Relaxed structures: Zn3V2O8

In Zn3V2O8, one Zn atom in 6 (site 1 of 2) was replaced by Ge or As. All runs used one cell of 26 atoms, in which the atoms and the lattice relaxed.

Zn3V2O8 (Cmce), relaxed in r2SCAN50:
{"group": "Cmce", "cell": {"a": 6.009, "b": 11.399, "c": 8.176}, "sites": [["O", "8f", 0, 0.0012, 0.2462], ["O", "8f", 0, 0.2487, 0.2743], ["O", "16g", 0.2246, 0.118, 0.4969], ["V", "8f", 0, 0.1221, 0.3798], ["Zn", "4a", 0, 0, 0], ["Zn", "8e", 0.25, 0.1361, 0.75]]}

Ge substituting for Zn (site 1 of 2) in Zn3V2O8 (Cmce), 1 in 6, relaxed in r2SCAN:
{"group": "C2/m", "cell": {"a": 11.523, "b": 6.111, "c": 8.364, "beta": 90.32}, "sites": [["Ge", "2a", 0, 0, 0], ["O", "4i", 0.0005, 0.5, 0.7451], ["O", "4i", 0.0022, 0, 0.7435], ["O", "4i", 0.2468, 0, 0.2267], ["O", "4i", 0.2492, 0, 0.7275], ["O", "8j", 0.1194, 0.2301, 0.4993], ["O", "8j", 0.1208, 0.2769, 0.9996], ["V", "4i", 0.1238, 0, 0.6133], ["V", "4i", 0.1248, 0.5, 0.8781], ["Zn", "2d", 0, 0.5, 0.5], ["Zn", "8j", 0.1364, 0.2534, 0.2529]]}

Ge substituting for Zn (site 1 of 2) in Zn3V2O8 (Cmce), 1 in 6, relaxed in PBEsol:
{"group": "C2/m", "cell": {"a": 11.499, "b": 6.097, "c": 8.363, "beta": 90.33}, "sites": [["Ge", "2a", 0, 0, 0], ["O", "4i", 0.0003, 0.5, 0.7451], ["O", "4i", 0.0019, 0, 0.7433], ["O", "4i", 0.2464, 0, 0.2264], ["O", "4i", 0.2495, 0, 0.7274], ["O", "8j", 0.1192, 0.2308, 0.4991], ["O", "8j", 0.121, 0.2765, 0.9999], ["V", "4i", 0.1236, 0, 0.6132], ["V", "4i", 0.1247, 0.5, 0.8782], ["Zn", "2d", 0, 0.5, 0.5], ["Zn", "8j", 0.1361, 0.2534, 0.2528]]}

Ge substituting for Zn (site 1 of 2) in Zn3V2O8 (Cmce), 1 in 6, relaxed in r2SCAN+D3(BJ):
{"group": "C2/m", "cell": {"a": 11.485, "b": 6.079, "c": 8.335, "beta": 90.3}, "sites": [["Ge", "2a", 0, 0, 0], ["O", "4i", 0, 0.5, 0.2544], ["O", "4i", 0.0016, 0, 0.7437], ["O", "4i", 0.2472, 0, 0.2284], ["O", "4i", 0.2487, 0, 0.7293], ["O", "8j", 0.1197, 0.2315, 0.4996], ["O", "8j", 0.1211, 0.2752, 0.9994], ["V", "4i", 0.1238, 0, 0.6137], ["V", "4i", 0.1249, 0.5, 0.878], ["Zn", "2d", 0, 0.5, 0.5], ["Zn", "8j", 0.1363, 0.2535, 0.2528]]}

Ge substituting for Zn (site 1 of 2) in Zn3V2O8 (Cmce), 1 in 6, relaxed in HSE06:
{"group": "C2/m", "cell": {"a": 11.523, "b": 6.177, "c": 8.399, "beta": 90.44}, "sites": [["Ge", "2a", 0, 0, 0], ["O", "4i", 0.0017, 0.5, 0.7444], ["O", "4i", 0.0039, 0, 0.7411], ["O", "4i", 0.2464, 0, 0.2228], ["O", "4i", 0.2495, 0, 0.7236], ["O", "8j", 0.1192, 0.2254, 0.5], ["O", "8j", 0.1208, 0.2832, 0.9977], ["V", "4i", 0.1237, 0, 0.6125], ["V", "4i", 0.1245, 0.5, 0.878], ["Zn", "2d", 0, 0.5, 0.5], ["Zn", "8j", 0.1371, 0.2534, 0.2534]]}

Ge substituting for Zn (site 1 of 2) in Zn3V2O8 (Cmce), 1 in 6, relaxed in r2SCAN50:
{"group": "C2/m", "cell": {"a": 11.372, "b": 6.115, "c": 8.305, "beta": 90.48}, "sites": [["Ge", "2a", 0, 0, 0], ["O", "4i", 0.0017, 0.5, 0.7452], ["O", "4i", 0.0042, 0, 0.7388], ["O", "4i", 0.2461, 0, 0.2232], ["O", "4i", 0.2491, 0, 0.7238], ["O", "8j", 0.1195, 0.2255, 0.5002], ["O", "8j", 0.1216, 0.2848, 0.9975], ["V", "4i", 0.1242, 0, 0.6119], ["V", "4i", 0.1252, 0.5, 0.8778], ["Zn", "2d", 0, 0.5, 0.5], ["Zn", "8j", 0.1364, 0.2537, 0.2535]]}

As substituting for Zn (site 1 of 2) in Zn3V2O8 (Cmce), 1 in 6, spin-polarized, relaxed in r2SCAN:
26
Lattice="-6.1825 -0.0631 0.037 -3.0312 5.7704 -0.0129 0.0506 0.0451 -8.3939" pbc="T T T"
V -6.082 4.284 -7.345
O -6.192 2.751 -6.474
Zn -1.549 1.518 -6.281
O -3.117 0.092 -6.198
Zn -4.584 1.6 -6.152
O -3.02 5.732 -6.089
O -3.051 2.906 -6.033
V -3.031 4.347 -5.081
Zn -6.122 5.665 -4.233
O -4.74 1.38 -4.103
O -1.323 1.41 -4.123
O -7.774 4.361 -4.096
O -4.439 4.422 -4.096
V -6.126 1.391 -3.156
O -2.993 0.042 -2.169
O -6.137 2.832 -2.226
Zn -7.708 4.006 -2.135
O -6.055 -0.03 -1.952
O -3.134 2.903 -1.966
Zn -4.655 4.222 -2.05
V -3.106 1.433 -1.086
As -5.842 0.019 -0.078
O -4.564 1.334 -0.057
O -7.659 4.466 -0.114
O -1.856 1.515 -0.035
O -4.873 4.358 -0.042

As substituting for Zn (site 1 of 2) in Zn3V2O8 (Cmce), 1 in 6, spin-polarized, relaxed in PBEsol:
26
Lattice="-6.1219 -0.0169 0.0106 -3.0447 5.775 -0.0048 0.0146 0.0145 -8.3353" pbc="T T T"
O -4.555 1.342 -8.31
O -1.801 1.487 -8.332
V -6.135 4.341 -7.29
O -6.173 2.839 -6.421
O -3.05 0.034 -6.18
Zn -1.565 1.545 -6.245
O -9.098 5.752 -6.168
Zn -4.586 1.631 -6.15
O -3.063 2.911 -6.03
V -3.036 4.364 -5.098
Zn -6.098 5.753 -4.168
O -4.694 1.388 -4.121
O -1.364 1.37 -4.147
O -7.74 4.393 -4.132
O -4.43 4.434 -4.118
V -6.099 1.41 -3.173
O -6.124 2.859 -2.239
O -3.012 0.01 -2.129
Zn -7.66 4.092 -2.137
Zn -4.635 4.225 -2.053
O -6.024 -0.004 -2.021
O -3.125 2.914 -1.914
V -3.111 1.428 -1.037
As -5.899 0.01 -0.016
O -4.845 4.345 -0.002
O -7.622 4.459 -0.044

As substituting for Zn (site 1 of 2) in Zn3V2O8 (Cmce), 1 in 6, spin-polarized, relaxed in r2SCAN+D3(BJ):
26
Lattice="-6.1397 -0.0455 0.0328 -3.0265 5.7537 -0.0137 0.0447 0.0432 -8.3641" pbc="T T T"
V -6.053 4.282 -7.322
O -6.161 2.763 -6.439
Zn -1.549 1.518 -6.263
O -3.092 0.1 -6.185
Zn -4.566 1.597 -6.135
O -3.006 5.727 -6.075
O -3.044 2.906 -6.034
V -3.021 4.335 -5.071
Zn -6.09 5.673 -4.218
O -4.709 1.388 -4.087
O -1.342 1.406 -4.109
O -7.724 4.358 -4.093
O -4.428 4.408 -4.091
V -6.099 1.397 -3.145
O -2.991 0.035 -2.154
O -6.105 2.829 -2.207
Zn -7.653 4.029 -2.129
Zn -4.626 4.215 -2.051
O -3.113 2.892 -1.975
O -6.029 -0.023 -1.949
V -3.092 1.436 -1.082
As -5.823 0.026 -0.067
O -4.545 1.348 -0.051
O -7.629 4.463 -0.103
O -1.835 1.521 -0.041
O -4.832 4.35 -0.046

As substituting for Zn (site 1 of 2) in Zn3V2O8 (Cmce), 1 in 6, spin-polarized, relaxed in r2SCAN50 (doubtful: this method may have relaxed the cell to another structure than the given one):
26
Lattice="-6.4257 -0.4104 0.1278 -2.8249 5.6391 -0.0194 0.1783 0.1226 -8.2807" pbc="T T T"
O -1.684 1.482 -8.245
V -5.953 4.021 -7.225
O -6.075 2.443 -6.384
Zn -1.21 1.672 -6.185
O -6.323 5.419 -6.087
Zn -4.41 1.523 -5.973
O -3.2 5.446 -5.985
O -2.872 2.734 -5.831
V -3.018 4.213 -4.956
Zn -6.239 5.132 -4.156
O -0.997 1.503 -4.052
O -4.756 1.129 -3.986
O -4.412 4.186 -3.998
O -8.006 4.041 -3.92
V -6.106 1.143 -3.033
O -6.157 2.606 -2.185
O -2.914 -0.009 -2.142
Zn -7.898 3.488 -2.036
O -3.045 2.784 -1.879
Zn -4.661 3.937 -1.928
O -6.141 -0.191 -1.778
V -3.02 1.295 -1.061
O -4.501 1.122 -0.163
O -7.6 4.12 -0.141
As -5.788 -0.1 -0.041
O -4.877 4.108 0.04
